Relaxed structures: Zn3Ga2Ge3N8

In Zn3Ga2Ge3N8, one N atom in 16 (next to 1 Ga, 2 Ge and 1 Zn) was replaced by C, P or As. All runs used one cell of 32 atoms, in which the atoms and the lattice relaxed.

C substituting for N (next to 1 Ga, 2 Ge and 1 Zn) in Zn3Ga2Ge3N8 (P-4), 1 in 16, spin-polarized, relaxed in r2SCAN:
32
Lattice="-4.5302 4.5358 -0.0282 -4.5475 -4.553 0.0003 4.5664 -0.0194 8.8904" pbc="T T T"
Zn -2.29 -2.274 0.001
N -3.402 -1.021 1.133
N -1.177 1.059 1.127
N -5.712 1.025 1.16
N -3.37 3.525 1.152
Ge -2.252 -0.02 2.146
Zn -4.496 2.242 2.126
Zn -4.527 -2.295 2.162
Ge -6.8 -0.018 2.195
N -3.29 -3.475 3.402
N -5.775 -1.123 3.375
C -1.223 -1.099 3.37
N -3.281 1.083 3.37
Ge -2.246 -2.311 4.438
Ga -4.516 -0.033 4.431
Ga 0.035 -0.03 4.44
Ge -2.243 2.247 4.432
N -1.085 -3.342 5.525
N -3.434 -1.281 5.493
N 1.132 -1.27 5.53
N -1.071 1.233 5.493
Ge 0.015 -2.298 6.692
Zn -2.253 -0.023 6.678
Zn 2.295 -0.024 6.726
Ge 0.02 2.253 6.683
N -1.022 -1.181 7.704
N -3.487 1.138 7.698
N 1.04 1.149 7.713
N -0.996 3.352 7.72
Ga 0.011 -4.552 8.886
Zn -2.253 -2.303 8.854
Ga 0.019 -0.027 8.861

C substituting for N (next to 1 Ga, 2 Ge and 1 Zn) in Zn3Ga2Ge3N8 (P-4), 1 in 16, spin-polarized, relaxed in PBEsol (doubtful):
32
Lattice="-4.5069 4.5119 -0.0169 -4.5322 -4.5371 0.0009 4.5351 -0.0046 8.9297" pbc="T T T"
Zn -2.279 -2.27 0.006
N -3.392 -1.033 1.143
N -1.164 1.062 1.137
N -5.677 1.019 1.16
N -3.349 3.482 1.153
Zn -4.511 -2.287 2.189
Ge -6.777 -0.02 2.204
Ge -2.235 -0.03 2.168
Zn -4.506 2.25 2.181
N -3.291 -3.453 3.413
N -5.749 -1.122 3.392
C -1.198 -1.11 3.378
N -3.282 1.083 3.385
Ge -2.242 -2.28 4.455
Ga -4.507 -0.028 4.459
Ga 0.012 -0.022 4.458
Ge -2.241 2.244 4.459
N -3.431 -1.263 5.534
N -1.077 1.231 5.535
N -1.097 -3.328 5.556
N 1.121 -1.244 5.559
Ge 0.005 -2.28 6.722
Zn -2.253 -0.017 6.705
Zn 2.276 -0.012 6.745
Ge 0.01 2.256 6.723
N -1.035 -1.167 7.742
N -3.468 1.135 7.748
N 1.041 1.152 7.759
N -1.015 3.348 7.776
Ga 0.002 -4.528 8.926
Zn -2.253 -2.284 8.897
Ga 0.006 -0.017 8.903
